Relaxed structures: Ta3VO10

Biaxial strain was applied to Ta3VO10 in the (001) plane. Positive strain is tensile. Indices refer to the conventional cell of the ordered crystal (Pm). The atoms and the rest of the lattice relaxed, so that the only stress is the imposed one.

Ta3VO10 (Pm), relaxed in r2SCAN (VASP):
{"group": "Pm", "cell": {"a": 3.893, "b": 3.79, "c": 12.728, "beta": 90.1}, "sites": [["O", "1a", 0.0048, 0, 0.3115], ["O", "1a", 0.0074, 0, 0.6952], ["O", "1a", 0.4924, 0, 0.1385], ["O", "1a", 0.5009, 0, 0.8494], ["O", "1a", 0.9954, 0, 0.9885], ["O", "1b", 0.0004, 0.5, 0.1805], ["O", "1b", 0.012, 0.5, 0.5043], ["O", "1b", 0.513, 0.5, 0.3506], ["O", "1b", 0.5201, 0.5, 0.653], ["O", "1b", 0.9911, 0.5, 0.8233], ["Ta", "1a", 0.9717, 0, 0.1396], ["Ta", "1b", 0.0321, 0.5, 0.3566], ["Ta", "1b", 0.0461, 0.5, 0.6558], ["V", "1a", 0.9126, 0, 0.8533]]}

Ta3VO10 (Pm), -3% biaxial strain in the (001) plane, relaxed in r2SCAN (VASP):
{"group": "Pm", "cell": {"a": 3.776, "b": 3.676, "c": 13.047, "beta": 90.39}, "sites": [["O", "1a", 0.0052, 0, 0.31], ["O", "1a", 0.0072, 0, 0.6995], ["O", "1a", 0.4984, 0, 0.8514], ["O", "1a", 0.5012, 0, 0.1286], ["O", "1a", 0.9986, 0, 0.9898], ["O", "1b", 0.0005, 0.5, 0.8225], ["O", "1b", 0.0026, 0.5, 0.1845], ["O", "1b", 0.01, 0.5, 0.5051], ["O", "1b", 0.5062, 0.5, 0.3481], ["O", "1b", 0.5153, 0.5, 0.6438], ["Ta", "1a", 0.0011, 0, 0.1399], ["Ta", "1b", 0.0066, 0.5, 0.3622], ["Ta", "1b", 0.0215, 0.5, 0.6558], ["V", "1a", 0.9256, 0, 0.8588]]}

Ta3VO10 (Pm), -3% biaxial strain in the (001) plane, relaxed in PBEsol (Quantum ESPRESSO):
{"group": "Pm", "cell": {"a": 3.759, "b": 3.676, "c": 13.02, "beta": 90.43}, "sites": [["O", "1a", 0.0052, 0, 0.3099], ["O", "1a", 0.0084, 0, 0.7004], ["O", "1a", 0.4979, 0, 0.8518], ["O", "1a", 0.5012, 0, 0.1259], ["O", "1a", 0.9984, 0, 0.9901], ["O", "1b", 0.0009, 0.5, 0.8225], ["O", "1b", 0.0027, 0.5, 0.1853], ["O", "1b", 0.0103, 0.5, 0.5054], ["O", "1b", 0.5061, 0.5, 0.3457], ["O", "1b", 0.5151, 0.5, 0.6414], ["Ta", "1a", 0.0013, 0, 0.1416], ["Ta", "1b", 0.0065, 0.5, 0.3628], ["Ta", "1b", 0.0195, 0.5, 0.6575], ["V", "1a", 0.9266, 0, 0.8597]]}

Ta3VO10 (Pm), -1.5% biaxial strain in the (001) plane, relaxed in r2SCAN (VASP):
{"group": "Pm", "cell": {"a": 3.835, "b": 3.733, "c": 12.885, "beta": 90.34}, "sites": [["O", "1a", 0.0049, 0, 0.3105], ["O", "1a", 0.0063, 0, 0.6971], ["O", "1a", 0.5, 0, 0.8501], ["O", "1a", 0.5017, 0, 0.1355], ["O", "1a", 0.9984, 0, 0.9888], ["O", "1b", 0.0027, 0.5, 0.1823], ["O", "1b", 0.0094, 0.5, 0.5045], ["O", "1b", 0.5059, 0.5, 0.3508], ["O", "1b", 0.5172, 0.5, 0.6501], ["O", "1b", 0.9961, 0.5, 0.823], ["Ta", "1a", 0.0012, 0, 0.1387], ["Ta", "1b", 0.0061, 0.5, 0.3587], ["Ta", "1b", 0.0309, 0.5, 0.6549], ["V", "1a", 0.9192, 0, 0.8552]]}

Ta3VO10 (Pm), -1.5% biaxial strain in the (001) plane, relaxed in PBEsol (Quantum ESPRESSO):
{"group": "Pm", "cell": {"a": 3.817, "b": 3.733, "c": 12.855, "beta": 90.36}, "sites": [["O", "1a", 0.0052, 0, 0.3103], ["O", "1a", 0.008, 0, 0.6977], ["O", "1a", 0.5002, 0, 0.8504], ["O", "1a", 0.502, 0, 0.1335], ["O", "1a", 0.9987, 0, 0.9891], ["O", "1b", 0.0031, 0.5, 0.1829], ["O", "1b", 0.0098, 0.5, 0.5047], ["O", "1b", 0.5062, 0.5, 0.3487], ["O", "1b", 0.5165, 0.5, 0.6481], ["O", "1b", 0.9964, 0.5, 0.8231], ["Ta", "1a", 0.0017, 0, 0.1402], ["Ta", "1b", 0.0064, 0.5, 0.3591], ["Ta", "1b", 0.0252, 0.5, 0.6564], ["V", "1a", 0.9206, 0, 0.8559]]}

Ta3VO10 (Pm), +1.5% biaxial strain in the (001) plane, relaxed in r2SCAN (VASP):
{"group": "Pm", "cell": {"a": 3.951, "b": 3.847, "c": 12.572, "beta": 90.05}, "sites": [["O", "1a", 0.0059, 0, 0.6874], ["O", "1a", 0.0098, 0, 0.3062], ["O", "1a", 0.4878, 0, 0.8596], ["O", "1a", 0.5035, 0, 0.1511], ["O", "1a", 0.9941, 0, 0.0115], ["O", "1b", 0.0125, 0.5, 0.496], ["O", "1b", 0.515, 0.5, 0.6505], ["O", "1b", 0.5207, 0.5, 0.3453], ["O", "1b", 0.9873, 0.5, 0.1764], ["O", "1b", 0.9958, 0.5, 0.821], ["Ta", "1a", 0.9521, 0, 0.8588], ["Ta", "1b", 0.0492, 0.5, 0.6452], ["Ta", "1b", 0.0581, 0.5, 0.3429], ["V", "1a", 0.9082, 0, 0.1481]]}

Ta3VO10 (Pm), +1.5% biaxial strain in the (001) plane, relaxed in PBEsol (Quantum ESPRESSO):
{"group": "Pm", "cell": {"a": 3.933, "b": 3.847, "c": 12.547, "beta": 90.01}, "sites": [["O", "1a", 0.0054, 0, 0.3125], ["O", "1a", 0.0101, 0, 0.6938], ["O", "1a", 0.4894, 0, 0.1403], ["O", "1a", 0.504, 0, 0.8487], ["O", "1a", 0.995, 0, 0.9883], ["O", "1b", 0.0118, 0.5, 0.5041], ["O", "1b", 0.5143, 0.5, 0.349], ["O", "1b", 0.5211, 0.5, 0.6548], ["O", "1b", 0.9872, 0.5, 0.824], ["O", "1b", 0.9973, 0.5, 0.179], ["Ta", "1a", 0.961, 0, 0.1415], ["Ta", "1b", 0.0415, 0.5, 0.3545], ["Ta", "1b", 0.0524, 0.5, 0.6577], ["V", "1a", 0.9094, 0, 0.8517]]}

Ta3VO10 (Pm), +3% biaxial strain in the (001) plane, relaxed in r2SCAN (VASP):
{"group": "Pm", "cell": {"a": 4.01, "b": 3.904, "c": 12.427, "beta": 90.17}, "sites": [["O", "1a", 0.0082, 0, 0.6865], ["O", "1a", 0.0127, 0, 0.3072], ["O", "1a", 0.4865, 0, 0.8582], ["O", "1a", 0.507, 0, 0.1514], ["O", "1a", 0.9946, 0, 0.0114], ["O", "1b", 0.0119, 0.5, 0.4963], ["O", "1b", 0.5144, 0.5, 0.6515], ["O", "1b", 0.5191, 0.5, 0.3441], ["O", "1b", 0.9837, 0.5, 0.176], ["O", "1b", 0.991, 0.5, 0.8222], ["Ta", "1a", 0.9394, 0, 0.8574], ["Ta", "1b", 0.0601, 0.5, 0.6469], ["Ta", "1b", 0.0665, 0.5, 0.3417], ["V", "1a", 0.9049, 0, 0.1492]]}

Ta3VO10 (Pm), +3% biaxial strain in the (001) plane, relaxed in PBEsol (Quantum ESPRESSO):
{"group": "Pm", "cell": {"a": 3.992, "b": 3.904, "c": 12.398, "beta": 90.12}, "sites": [["O", "1a", 0.0079, 0, 0.6864], ["O", "1a", 0.0129, 0, 0.3075], ["O", "1a", 0.4869, 0, 0.8581], ["O", "1a", 0.5069, 0, 0.1516], ["O", "1a", 0.995, 0, 0.0117], ["O", "1b", 0.0114, 0.5, 0.4962], ["O", "1b", 0.515, 0.5, 0.652], ["O", "1b", 0.5203, 0.5, 0.3437], ["O", "1b", 0.983, 0.5, 0.1756], ["O", "1b", 0.9924, 0.5, 0.8224], ["Ta", "1a", 0.9459, 0, 0.8571], ["Ta", "1b", 0.0549, 0.5, 0.6472], ["Ta", "1b", 0.0622, 0.5, 0.3411], ["V", "1a", 0.9053, 0, 0.1496]]}

Ta3VO10 (Pm), +3% biaxial strain in the (001) plane, other dimensions held, relaxed in r2SCAN (VASP):
{"group": "Pm", "cell": {"a": 4.01, "b": 3.904, "c": 12.728, "beta": 90.11}, "sites": [["O", "1a", 0.005, 0, 0.3121], ["O", "1a", 0.0105, 0, 0.6938], ["O", "1a", 0.4929, 0, 0.1408], ["O", "1a", 0.5134, 0, 0.8492], ["O", "1a", 0.9935, 0, 0.989], ["O", "1b", 0.0114, 0.5, 0.5034], ["O", "1b", 0.5075, 0.5, 0.3499], ["O", "1b", 0.5134, 0.5, 0.6546], ["O", "1b", 0.9889, 0.5, 0.8216], ["O", "1b", 0.9937, 0.5, 0.1792], ["Ta", "1a", 0.9475, 0, 0.142], ["Ta", "1b", 0.0513, 0.5, 0.355], ["Ta", "1b", 0.0592, 0.5, 0.6571], ["V", "1a", 0.9118, 0, 0.8524]]}

Ta3VO10 (Pm), +3% biaxial strain in the (001) plane, other dimensions held, relaxed in PBEsol (Quantum ESPRESSO):
{"group": "Pm", "cell": {"a": 3.992, "b": 3.904, "c": 12.706, "beta": 90.26}, "sites": [["O", "1a", 0.0044, 0, 0.312], ["O", "1a", 0.0106, 0, 0.6937], ["O", "1a", 0.4927, 0, 0.1407], ["O", "1a", 0.5149, 0, 0.849], ["O", "1a", 0.9944, 0, 0.9889], ["O", "1b", 0.0104, 0.5, 0.5034], ["O", "1b", 0.5078, 0.5, 0.3496], ["O", "1b", 0.5142, 0.5, 0.6546], ["O", "1b", 0.9897, 0.5, 0.8218], ["O", "1b", 0.9944, 0.5, 0.1792], ["Ta", "1a", 0.9539, 0, 0.1424], ["Ta", "1b", 0.0451, 0.5, 0.3547], ["Ta", "1b", 0.0538, 0.5, 0.6577], ["V", "1a", 0.9137, 0, 0.8523]]}
